Relaxed structures: Ti7C3N4

Biaxial strain was applied to Ti7C3N4 in the (11-20) plane. Positive strain is tensile. Indices refer to the conventional cell of the ordered crystal (R3m). On the cubic axes of the simpler crystal in which C and N aren't told apart, (11-20) is of the type {110}. The atoms and the rest of the lattice relaxed, so that the only stress is the imposed one.

Ti7C3N4 (R3m), -1.5% biaxial strain in the (11-20) plane, relaxed in r2SCAN:
{"group": "Cm", "cell": {"a": 5.153, "b": 3.046, "c": 17.12, "beta": 95.76}, "sites": [["C", "2a", 0.0723, 0, 0.2172], ["C", "2a", 0.3564, 0, 0.0701], ["C", "2a", 0.4284, 0.5, 0.7842], ["N", "2a", 0.0001, 0.5, 0.5004], ["N", "2a", 0.1426, 0.5, 0.9275], ["N", "2a", 0.2137, 0, 0.6401], ["N", "2a", 0.2865, 0.5, 0.3605], ["Ti", "2a", 0.0706, 0.5, 0.7135], ["Ti", "2a", 0.1428, 0, 0.4307], ["Ti", "2a", 0.2143, 0.5, 0.1437], ["Ti", "2a", 0.2862, 0, 0.8551], ["Ti", "2a", 0.3573, 0.5, 0.5701], ["Ti", "2a", 0.4297, 0, 0.2863], ["Ti", "2a", 0.499, 0.5, 0.0006]]}

Ti7C3N4 (R3m), -1.5% biaxial strain in the (11-20) plane, relaxed in PBEsol:
{"group": "Cm", "cell": {"a": 5.117, "b": 3.026, "c": 16.992, "beta": 95.76}, "sites": [["C", "2a", 0.0723, 0, 0.2169], ["C", "2a", 0.3565, 0, 0.0703], ["C", "2a", 0.4284, 0.5, 0.7843], ["N", "2a", 0.0001, 0.5, 0.5003], ["N", "2a", 0.1426, 0.5, 0.9276], ["N", "2a", 0.2137, 0, 0.6404], ["N", "2a", 0.2865, 0.5, 0.3602], ["Ti", "2a", 0.0704, 0.5, 0.7132], ["Ti", "2a", 0.143, 0, 0.4306], ["Ti", "2a", 0.2144, 0.5, 0.1436], ["Ti", "2a", 0.2863, 0, 0.8554], ["Ti", "2a", 0.3572, 0.5, 0.5702], ["Ti", "2a", 0.4299, 0, 0.2868], ["Ti", "2a", 0.4989, 0.5, 0.0002]]}

Ti7C3N4 (R3m), -0.75% biaxial strain in the (11-20) plane, relaxed in r2SCAN:
{"group": "Cm", "cell": {"a": 5.192, "b": 3.033, "c": 17.25, "beta": 95.76}, "sites": [["C", "2a", 0.0724, 0, 0.2172], ["C", "2a", 0.3565, 0, 0.0701], ["C", "2a", 0.4282, 0.5, 0.7843], ["N", "2a", 0.0001, 0.5, 0.5004], ["N", "2a", 0.1425, 0.5, 0.9276], ["N", "2a", 0.2135, 0, 0.6401], ["N", "2a", 0.2867, 0.5, 0.3605], ["Ti", "2a", 0.0709, 0.5, 0.7137], ["Ti", "2a", 0.1432, 0, 0.4307], ["Ti", "2a", 0.2144, 0.5, 0.1436], ["Ti", "2a", 0.2856, 0, 0.855], ["Ti", "2a", 0.357, 0.5, 0.5701], ["Ti", "2a", 0.4292, 0, 0.2861], ["Ti", "2a", 0.4996, 0.5, 0.0007]]}

Ti7C3N4 (R3m), -0.75% biaxial strain in the (11-20) plane, relaxed in PBEsol:
{"group": "Cm", "cell": {"a": 5.156, "b": 3.012, "c": 17.121, "beta": 95.76}, "sites": [["C", "2a", 0.0723, 0, 0.2169], ["C", "2a", 0.3566, 0, 0.0703], ["C", "2a", 0.4282, 0.5, 0.7843], ["N", "2a", 0.0001, 0.5, 0.5003], ["N", "2a", 0.1425, 0.5, 0.9276], ["N", "2a", 0.2136, 0, 0.6404], ["N", "2a", 0.2866, 0.5, 0.3602], ["Ti", "2a", 0.0707, 0.5, 0.7133], ["Ti", "2a", 0.1432, 0, 0.4306], ["Ti", "2a", 0.2145, 0.5, 0.1436], ["Ti", "2a", 0.2857, 0, 0.8553], ["Ti", "2a", 0.357, 0.5, 0.5702], ["Ti", "2a", 0.4294, 0, 0.2866], ["Ti", "2a", 0.4994, 0.5, 0.0003]]}

Ti7C3N4 (R3m), +0.75% biaxial strain in the (11-20) plane, relaxed in r2SCAN:
{"group": "Cm", "cell": {"a": 5.27, "b": 3.008, "c": 17.511, "beta": 95.76}, "sites": [["C", "2a", 0.0724, 0, 0.2172], ["C", "2a", 0.3569, 0, 0.07], ["C", "2a", 0.4279, 0.5, 0.7843], ["N", "2a", 0.0001, 0.5, 0.5004], ["N", "2a", 0.1425, 0.5, 0.9276], ["N", "2a", 0.2131, 0, 0.64], ["N", "2a", 0.287, 0.5, 0.3605], ["Ti", "2a", 0.0011, 0, 0.0009], ["Ti", "2a", 0.0718, 0.5, 0.714], ["Ti", "2a", 0.1439, 0, 0.4307], ["Ti", "2a", 0.2146, 0.5, 0.1436], ["Ti", "2a", 0.2843, 0, 0.8549], ["Ti", "2a", 0.3564, 0.5, 0.5701], ["Ti", "2a", 0.428, 0, 0.2858]]}

Ti7C3N4 (R3m), +0.75% biaxial strain in the (11-20) plane, relaxed in PBEsol:
{"group": "Cm", "cell": {"a": 5.233, "b": 2.986, "c": 17.38, "beta": 95.76}, "sites": [["C", "2a", 0.0723, 0, 0.2169], ["C", "2a", 0.3569, 0, 0.0702], ["C", "2a", 0.428, 0.5, 0.7843], ["N", "2a", 0.0001, 0.5, 0.5003], ["N", "2a", 0.1426, 0.5, 0.9277], ["N", "2a", 0.2132, 0, 0.6403], ["N", "2a", 0.2869, 0.5, 0.3602], ["Ti", "2a", 0.001, 0, 0.0005], ["Ti", "2a", 0.0717, 0.5, 0.7136], ["Ti", "2a", 0.1438, 0, 0.4306], ["Ti", "2a", 0.2146, 0.5, 0.1436], ["Ti", "2a", 0.2844, 0, 0.8552], ["Ti", "2a", 0.3564, 0.5, 0.5701], ["Ti", "2a", 0.4281, 0, 0.2863]]}

Ti7C3N4 (R3m), +1.5% biaxial strain in the (11-20) plane, relaxed in r2SCAN:
{"group": "Cm", "cell": {"a": 5.31, "b": 2.997, "c": 17.641, "beta": 95.76}, "sites": [["C", "2a", 0.0724, 0, 0.2172], ["C", "2a", 0.3571, 0, 0.0699], ["C", "2a", 0.4278, 0.5, 0.7843], ["N", "2a", 0.0002, 0.5, 0.5004], ["N", "2a", 0.1425, 0.5, 0.9276], ["N", "2a", 0.2128, 0, 0.64], ["N", "2a", 0.2873, 0.5, 0.3605], ["Ti", "2a", 0.002, 0, 0.001], ["Ti", "2a", 0.0723, 0.5, 0.7141], ["Ti", "2a", 0.1441, 0, 0.4307], ["Ti", "2a", 0.2148, 0.5, 0.1436], ["Ti", "2a", 0.2835, 0, 0.8549], ["Ti", "2a", 0.356, 0.5, 0.57], ["Ti", "2a", 0.4272, 0, 0.2857]]}

Ti7C3N4 (R3m), +1.5% biaxial strain in the (11-20) plane, relaxed in PBEsol:
{"group": "Cm", "cell": {"a": 5.272, "b": 2.974, "c": 17.509, "beta": 95.76}, "sites": [["C", "2a", 0.0723, 0, 0.2169], ["C", "2a", 0.3572, 0, 0.0702], ["C", "2a", 0.4278, 0.5, 0.7844], ["N", "2a", 0.0001, 0.5, 0.5003], ["N", "2a", 0.1426, 0.5, 0.9277], ["N", "2a", 0.2129, 0, 0.6403], ["N", "2a", 0.287, 0.5, 0.3602], ["Ti", "2a", 0.0019, 0, 0.0006], ["Ti", "2a", 0.0722, 0.5, 0.7137], ["Ti", "2a", 0.144, 0, 0.4306], ["Ti", "2a", 0.2148, 0.5, 0.1436], ["Ti", "2a", 0.2836, 0, 0.8552], ["Ti", "2a", 0.3561, 0.5, 0.5701], ["Ti", "2a", 0.4273, 0, 0.2862]]}

Ti7C3N4 (R3m), +1.5% biaxial strain in the (11-20) plane, other dimensions held, relaxed in r2SCAN:
{"group": "Cm", "cell": {"a": 5.31, "b": 3.02, "c": 17.641, "beta": 95.76}, "sites": [["C", "2a", 0.0724, 0, 0.2173], ["C", "2a", 0.3569, 0, 0.0699], ["C", "2a", 0.4279, 0.5, 0.7843], ["N", "2a", 0.0001, 0.5, 0.5004], ["N", "2a", 0.1425, 0.5, 0.9276], ["N", "2a", 0.213, 0, 0.64], ["N", "2a", 0.2871, 0.5, 0.3606], ["Ti", "2a", 0.0015, 0, 0.0011], ["Ti", "2a", 0.072, 0.5, 0.7141], ["Ti", "2a", 0.144, 0, 0.4307], ["Ti", "2a", 0.2147, 0.5, 0.1436], ["Ti", "2a", 0.284, 0, 0.8549], ["Ti", "2a", 0.3562, 0.5, 0.5701], ["Ti", "2a", 0.4276, 0, 0.2856]]}

Ti7C3N4 (R3m), +1.5% biaxial strain in the (11-20) plane, other dimensions held, relaxed in PBEsol:
{"group": "Cm", "cell": {"a": 5.272, "b": 2.999, "c": 17.509, "beta": 95.76}, "sites": [["C", "2a", 0.0723, 0, 0.217], ["C", "2a", 0.357, 0, 0.0702], ["C", "2a", 0.4279, 0.5, 0.7843], ["N", "2a", 0.0001, 0.5, 0.5004], ["N", "2a", 0.1426, 0.5, 0.9277], ["N", "2a", 0.2131, 0, 0.6403], ["N", "2a", 0.2869, 0.5, 0.3602], ["Ti", "2a", 0.0013, 0, 0.0006], ["Ti", "2a", 0.0719, 0.5, 0.7137], ["Ti", "2a", 0.1439, 0, 0.4306], ["Ti", "2a", 0.2147, 0.5, 0.1436], ["Ti", "2a", 0.2841, 0, 0.8552], ["Ti", "2a", 0.3563, 0.5, 0.5701], ["Ti", "2a", 0.4278, 0, 0.2862]]}
